Relaxed structures: TiGaAl

A uniaxial stress strained TiGaAl along [001]. Positive strain is tensile. The atoms and the rest of the lattice relaxed, so that the only stress is the imposed one.

TiGaAl (I41md), +1% uniaxial strain along [001], relaxed in PBEsol (VASP):
{"group": "I4_1md", "cell": {"a": 3.889, "c": 24.359}, "sites": [["Al", "4a", 0, 0, 0.8371], ["Al", "4a", 0, 0, 0.9998], ["Ga", "4a", 0, 0, 0.5013], ["Ga", "4a", 0, 0, 0.6617], ["Ti", "4a", 0, 0, 0.173], ["Ti", "4a", 0, 0, 0.3271]]}

TiGaAl (I41md), +2% uniaxial strain along [001], relaxed in PBEsol (VASP):
{"group": "I4_1md", "cell": {"a": 3.881, "c": 24.6}, "sites": [["Al", "4a", 0, 0, 0.8372], ["Al", "4a", 0, 0, 0.9998], ["Ga", "4a", 0, 0, 0.5014], ["Ga", "4a", 0, 0, 0.6615], ["Ti", "4a", 0, 0, 0.1731], ["Ti", "4a", 0, 0, 0.327]]}

TiGaAl (I41md), +3% uniaxial strain along [001], relaxed in PBEsol (VASP):
{"group": "I4_1md", "cell": {"a": 3.874, "c": 24.841}, "sites": [["Al", "4a", 0, 0, 0.8373], ["Al", "4a", 0, 0, 0.9998], ["Ga", "4a", 0, 0, 0.5015], ["Ga", "4a", 0, 0, 0.6613], ["Ti", "4a", 0, 0, 0.1732], ["Ti", "4a", 0, 0, 0.3269]]}

TiGaAl (I41md), +3% uniaxial strain along [001], other dimensions held, relaxed in PBEsol (VASP):
{"group": "I4_1md", "cell": {"a": 3.897, "c": 24.841}, "sites": [["Al", "4a", 0, 0, 0.8373], ["Al", "4a", 0, 0, 0.9998], ["Ga", "4a", 0, 0, 0.5015], ["Ga", "4a", 0, 0, 0.6613], ["Ti", "4a", 0, 0, 0.1733], ["Ti", "4a", 0, 0, 0.3269]]}
